Crystal record: Sn3Ge2Si7 (Cm)

The starting structure is that of Si (Fd-3m), with 1/4 of the Si replaced by Sn and 1/6 of the Si replaced by Ge in one ordered arrangement.

How was it computed?
The geometry is from r2SCAN (our DFT code, 500 eV cutoff) under symmetry constraints. Values from PBEsol (our DFT code) and the machine-learned potential PET-MAD-S 1.6 follow a separate relaxation.

Computing times, on virtual CPUs of a shared AMD EPYC server
Method | k-points | One run
r2SCAN (our DFT code) | 7×7×7 | 2.4 min on 2 CPUs
r2SCAN (GPAW) | 7×7×7 | not given
PBEsol (our DFT code) | 7×7×7 | 2.6 min on 1 CPU
MS-B86bl (VASP) | 7×7×7 | not given
r2SCAN (our DFT code, second run) | 7×7×7 | 77 s on 2 CPUs
HSE06 (our DFT code) | 7×7×7 | 84 s on 16 CPUs
HSE12s (our DFT code) | 7×7×7 | 74 s on 16 CPUs
PET-MAD-S 1.6 | n/a | under 1 s on 1 CPU
One run is the wall time to compute the 12-atom cell from scratch, at fixed geometry with those k-points, plus any analysis of its bands, orbitals and charges, which differs between methods.

The hardness isn't simulated, but is estimated as 0.151 times the shear modulus, by Teter's empirical rule. In tests on known covalent crystals, that was typically within 20% of the measured hardness, and at times 50% off. It leaves out the hardening of real samples by alloying, dopants and other defects. The density of states is a broadened average over interpolated bands, and can be 20% or more from the value at the Fermi level itself. A review of the runs doubts the density of states, as the average over energy may be far from the value at the Fermi level itself, and can even change the other way.

What does the calculation predict?
Property | r2SCAN | PBEsol | PET-MAD-S 1.6
Formation energy (eV/atom) | 0.113 | 0.101 | 0.110
Bulk modulus (GPa) | n/a | 70 | 69
Vickers hardness estimate (GPa) | n/a | 5.7 | 6.0
Density of states within 0.4 eV of E_F (states/eV per atom) | 0.08 | 0.14 | n/a
Shear modulus (GPa) | n/a | 38 | 40

What is known of its stability?
At 0 K, PET-MAD-S 1.6 finds no imaginary vibration in a supercell of 24 atoms. In r2SCAN it is unstable against its elements.

Where are the atoms?
The crystal is monoclinic (Cm). Its primitive cell in extended XYZ format, in Å:
12
Lattice="0 -4.0508 0 6.7119 2.0254 0.0013 1.8326 2.0254 10.4818" pbc="T T T"
Si 3.687 0 6.561
Si 3.091 -2.025 7.77
Si 2.883 -2.025 3.301
Si 2.401 0 4.521
Si 4.391 2.025 9.781
Si 6.691 2.025 9.346
Si 6.073 0 6.195
Ge 7.384 0 8.204
Ge 6.758 2.025 5.053
Sn 5.992 0 1.138
Sn 5.393 2.025 2.844
Sn 2.018 -2.025 0.807